Relaxed structures: ZrNbSn

Films of ZrNbSn were cut with (001) or (100) faces. Each has the bulk's composition, and bare surfaces. Indices refer to the conventional cell of the ordered crystal (I4/mmm). The in-plane lattice was held at the bulk's, and all atoms relaxed.

ZrNbSn (I4/mmm), relaxed in PBEsol:
{"group": "I4/mmm", "cell": {"a": 4.005, "c": 15.431}, "sites": [["Nb", "4c", 0, 0.5, 0], ["Sn", "4e", 0, 0, 0.3633], ["Zr", "4e", 0, 0, 0.1736]]}

ZrNbSn (I4/mmm), relaxed in r2SCAN+D3(BJ)-ATM:
{"group": "I4/mmm", "cell": {"a": 4.03, "c": 15.531}, "sites": [["Nb", "4c", 0, 0.5, 0], ["Sn", "4e", 0, 0, 0.3634], ["Zr", "4e", 0, 0, 0.1736]]}

The (001) surface of ZrNbSn (I4/mmm), 15.4 Å film, relaxed in r2SCAN:
12
Lattice="4.0452 0 0 0 4.0452 0 0 0 26.0556" pbc="T T F"
Zr 2.023 2.023 6.815
Sn 0 0 6.914
Nb 2.023 0 9.157
Nb 0 2.023 9.157
Sn 0 0 11.304
Zr 2.023 2.023 11.771
Zr 0 0 14.284
Sn 2.023 2.023 14.752
Nb 2.023 0 16.899
Nb 0 2.023 16.899
Sn 2.023 2.023 19.141
Zr 0 0 19.24

The (001) surface of ZrNbSn (I4/mmm), 15.4 Å film, relaxed in PBEsol:
12
Lattice="4.0051 0 0 0 4.0051 0 0 0 26.0556" pbc="T T F"
Zr 2.003 2.003 6.879
Sn 0 0 6.958
Nb 2.003 0 9.192
Nb 0 2.003 9.192
Sn 0 0 11.319
Zr 2.003 2.003 11.791
Zr 0 0 14.265
Sn 2.003 2.003 14.737
Nb 2.003 0 16.864
Nb 0 2.003 16.864
Sn 2.003 2.003 19.098
Zr 0 0 19.177

The (001) surface of ZrNbSn (I4/mmm), 15.4 Å film, relaxed in r2SCAN+D3(BJ)-ATM:
12
Lattice="4.0305 0 0 0 4.0305 0 0 0 26.0556" pbc="T T F"
Zr 2.015 2.015 6.822
Sn 0 0 6.926
Nb 2.015 0 9.167
Nb 0 2.015 9.167
Sn 0 0 11.309
Zr 2.015 2.015 11.778
Zr 0 0 14.277
Sn 2.015 2.015 14.746
Nb 2.015 0 16.889
Nb 0 2.015 16.889
Sn 2.015 2.015 19.129
Zr 0 0 19.234

The (100) surface of ZrNbSn (I4/mmm), 8.0 Å film, relaxed in r2SCAN:
24
Lattice="4.0452 0 0 0 15.5683 0 0 0 19.0103" pbc="T T F"
Sn 2.023 2.174 6.109
Sn 2.023 13.394 6.109
Nb 0 0 6.412
Zr 2.023 5.286 6.696
Zr 2.023 10.282 6.696
Nb 0 7.784 6.803
Nb 2.023 0 8.257
Zr 0 2.707 8.259
Zr 0 12.861 8.259
Sn 0 5.625 8.729
Nb 2.023 7.784 8.739
Sn 0 9.944 8.729
Nb 0 0 10.271
Sn 2.023 2.159 10.282
Sn 2.023 13.409 10.282
Zr 2.023 5.077 10.751
Nb 0 7.784 10.754
Zr 2.023 10.491 10.751
Nb 2.023 0 12.207
Zr 0 2.498 12.314
Zr 0 13.07 12.314
Nb 2.023 7.784 12.598
Sn 0 5.61 12.901
Sn 0 9.958 12.901

The (100) surface of ZrNbSn (I4/mmm), 8.0 Å film, relaxed in PBEsol:
24
Lattice="4.0051 0 0 0 15.4255 0 0 0 19.0103" pbc="T T F"
Sn 2.003 2.155 6.095
Sn 2.003 13.271 6.095
Nb 0 0 6.404
Zr 2.003 5.25 6.765
Zr 2.003 10.176 6.765
Nb 0 7.713 6.867
Nb 2.003 0 8.24
Zr 0 2.697 8.226
Zr 0 12.729 8.226
Sn 0 5.57 8.786
Nb 2.003 7.713 8.788
Sn 0 9.855 8.786
Nb 0 0 10.222
Sn 2.003 2.142 10.224
Sn 2.003 13.283 10.224
Zr 2.003 5.016 10.784
Nb 0 7.713 10.771
Zr 2.003 10.41 10.784
Nb 2.003 0 12.143
Zr 0 2.463 12.246
Zr 0 12.962 12.246
Nb 2.003 7.713 12.607
Sn 0 5.558 12.915
Sn 0 9.867 12.915

The (100) surface of ZrNbSn (I4/mmm), 8.0 Å film, relaxed in r2SCAN+D3(BJ)-ATM:
24
Lattice="4.0305 0 0 0 15.5304 0 0 0 19.0103" pbc="T T F"
Sn 2.015 2.172 6.11
Sn 2.015 13.358 6.11
Nb 0 0 6.412
Zr 2.015 5.269 6.697
Zr 2.015 10.261 6.697
Nb 0 7.765 6.804
Nb 2.015 0 8.259
Zr 0 2.702 8.261
Zr 0 12.828 8.261
Sn 0 5.61 8.731
Nb 2.015 7.765 8.741
Sn 0 9.92 8.731
Nb 0 0 10.27
Sn 2.015 2.155 10.28
Sn 2.015 13.375 10.28
Zr 2.015 5.063 10.749
Zr 2.015 10.467 10.749
Nb 0 7.765 10.752
Nb 2.015 0 12.207
Zr 0 2.496 12.314
Zr 0 13.035 12.314
Nb 2.015 7.765 12.598
Sn 0 5.593 12.9
Sn 0 9.937 12.9
